Crystal record: La3Rh2CdGa2 (Amm2)

La3Rh2CdGa2 was modelled from La3Rh2In3 (P-62m) by replacing 66.7% of the In by Ga in an ordered pattern, then replacing In by Cd.

GPAW relaxed the cell in PBEsol, with GPAW's PBE PAW data sets, plane waves to 550 eV, Gaussian smearing of 0.1 eV. A copy was also relaxed with the hybrid HSE06 (our DFT code), the machine-learned potential PET-OMAD-S and r2SCAN (our DFT code).

Computing times, on virtual CPUs of a shared AMD EPYC server
Method | k-points | One run
PBEsol (GPAW) | 6×6×10 | not given
r2SCAN (our DFT code) | 6×6×10 | 90 s on 1 CPU
HSE06 (our DFT code) | 5×5×8 | 1.7 min on 6 CPUs
PET-OMAD-S | n/a | under 1 s on 1 CPU
PBEsol+DMFT (w2dynamics) | 8×6×6 | not given
One run is the wall time to compute the 8-atom cell from scratch, at fixed geometry with those k-points, plus any analysis of its bands, orbitals and charges, which differs between methods. DMFT's k-points and times are for primitive cells, which can have fewer atoms, and one run covers its bands and all the iterations of its loop.

HSE06 tends to make a metal's bands too wide and its moments too large, so a GGA is often nearer to measurement. The density of states is a broadened average over interpolated bands, and can be 20% or more from the value at the Fermi level itself.

Formation energy (eV/atom): PBEsol gives −0.608, HSE06 gives −0.729, PET-OMAD-S gives −0.666, r2SCAN gives −0.666
Volume per atom (Å³): PBEsol gives 23.17, HSE06 gives 24.20, PET-OMAD-S gives 23.05, r2SCAN gives 23.98
Density of states at E_F (states/eV per atom): PBEsol gives 0.80, HSE06 gives 0.56, r2SCAN gives 0.78
Highest phonon at Γ (cm⁻¹): HSE06 gives 181, PET-OMAD-S gives 178, r2SCAN gives 180

It has no band gap in PBEsol. It has none in HSE06 either. Dynamical mean-field theory (PBEsol+DMFT in w2dynamics; U = 4.5 eV and J = 0.67 eV on Rh d; no 4f states) describes the paramagnet at 600 K. Such results depend on U and J. The paramagnet is a Fermi liquid. It has a mass enhancement of 1.0 and no large unscreened d moment.

At 0 K, PBEsol in our DFT code finds no imaginary vibration at the zone centre, though r2SCAN finds a vibration that is very soft or unstable.

The crystal is orthorhombic (Amm2). Its primitive cell in fractional coordinates:
a, b, c = 6.997, 7.408, 4.056 Å; α, β, γ = 90°, 90°, 118.18°
Rh 0.6645 0.3176 0.5
Rh 0.3469 0.6824 0.5
Ga 0.0154 0.2749 0.5
Ga 0.7405 0.7251 0.5
Cd 0.2002 0 0.5
La 0.9994 0.59 0
La 0.6238 0 0
La 0.4094 0.41 0